BaNi2As2O8 (R-3)

The starting structure is Materials Project mp-19388.

Method
VASP relaxed the atoms and the lattice in PBE+U, with PBE PAW potentials (O, Ni_pv, As, Ba_sv_GW), a 520 eV cutoff, Gaussian smearing of 0.05 eV, U = 6.2 eV on Ni d and 5×5×5 k-points along the computed cell's own vectors. r2SCAN was run once at that geometry, with no U, from the same starting spins. The spins are collinear and spin–orbit coupling is left out, so no moment has an orbital part. An atom's moment is the part within a sphere round it, so the atoms' moments needn't add up to the cell's. In a test, such moments on V to Ni lay typically 0.2 to 0.4 μB from measured ordered moments. In a test, a search of spin orders like the one below ended with antiparallel spins for three in four known antiferromagnets, and with parallel ones for seven in eight ferromagnets.

Computing times, on virtual CPUs of a shared server
Method | k-points | Work | Runs | Total CPU time
PBE+U (VASP) | 5×5×5 | 1 cell of 13 atoms, relaxed | 8 | 2.8 h
r2SCAN (VASP) | 5×5×5 | 1 cell of 13 atoms, fixed geometry | 1 | 26 min
A total includes any relaxation, mostly from another method's geometry, and further runs for band edges, spin states, other properties or references, whose cells and meshes can differ.

The PBE+U formation energy is against the pure elements, each relaxed by the same method but with no U on Ni. It includes the fitted corrections of Wang et al. (2021) that the Materials Project uses: −0.687 eV for each O and −2.541 eV for each Ni. In a test on known compounds, such values lay typically 0.05 eV per atom from measured enthalpies, and over 0.18 in one case of ten. It doesn't show whether the crystal is stable against other compounds.

Structure
The crystal is trigonal (R-3). Its 13-atom cell in JSON:
{"lattice_angstrom": [[-5.0214, 0.0, 0.0], [2.5107, -4.3486, 0.0], [2.5107, 1.4495, 8.003]], "species": ["O", "O", "O", "O", "O", "O", "O", "O", "Ni", "Ni", "As", "As", "Ba"], "fractional": [[0.7134, 0.8567, 0.5701], [0.2866, 0.1433, 0.4299], [0.7757, 0.0605, 0.1523], [0.437, 0.3766, 0.1523], [0.0918, 0.7153, 0.1523], [0.2243, 0.9395, 0.8477], [0.563, 0.6234, 0.8477], [0.9082, 0.2847, 0.8477], [0.6619, 0.331, 0.9929], [0.3381, 0.669, 0.0071], [0.1456, 0.0728, 0.2183], [0.8544, 0.9272, 0.7817], [0.0, 0.5, 0.5]]}

Spin moments in μB, in the same order of atoms:
PBE+U: 0.00 0.00 0.00 0.00 0.00 0.00 0.00 0.00 1.79 −1.79 0.00 0.00 0.00
r2SCAN: 0.00 0.00 0.00 0.00 0.00 0.00 0.00 0.00 1.69 −1.69 0.00 0.00 0.00

Results
Net spin moment of the 13-atom cell: PBE+U gives 0.00 μB, r2SCAN gives 0.00 μB
Formation energy: PBE+U gives −1.969 eV/atom
Volume: PBE+U gives 13.44 Å³ per atom

In PBE+U the state given has antiparallel spins that cancel, and a gap at the computed k-points. Its spins started with sizes of 3 μB on Ni. The crystal was first relaxed from a start with parallel spins, and two other patterns of signs were then tried at that geometry. The lower lay 3 meV per atom of Ni below the first state, so it was relaxed in its turn and is the one given. The first had parallel spins, with a net moment of 4.00 μB for this cell. So small a difference leaves the true order open. The relaxation kept the symmetry of the atoms and their starting spins. Any distortions of under 0.02 Å were then averaged out.

Experiment
The measured lattice constant a is 4.94 Å (quoted by Gao et al., 2021; one of 2 reports), while PBE+U gives 5.021 Å. The measured lattice constant c is 23.43 Å (quoted by Gao et al., 2021; one of 2 reports), while PBE+U gives 24.009 Å. The measured magnetic order is antiferromagnetic (Gao et al., 2021). The measured ordered moment of Ni is 2 μB at 4 K (Regnault et al., 1980; one of 2 reports; it includes the orbital moment), while PBE+U gives 1.79 μB.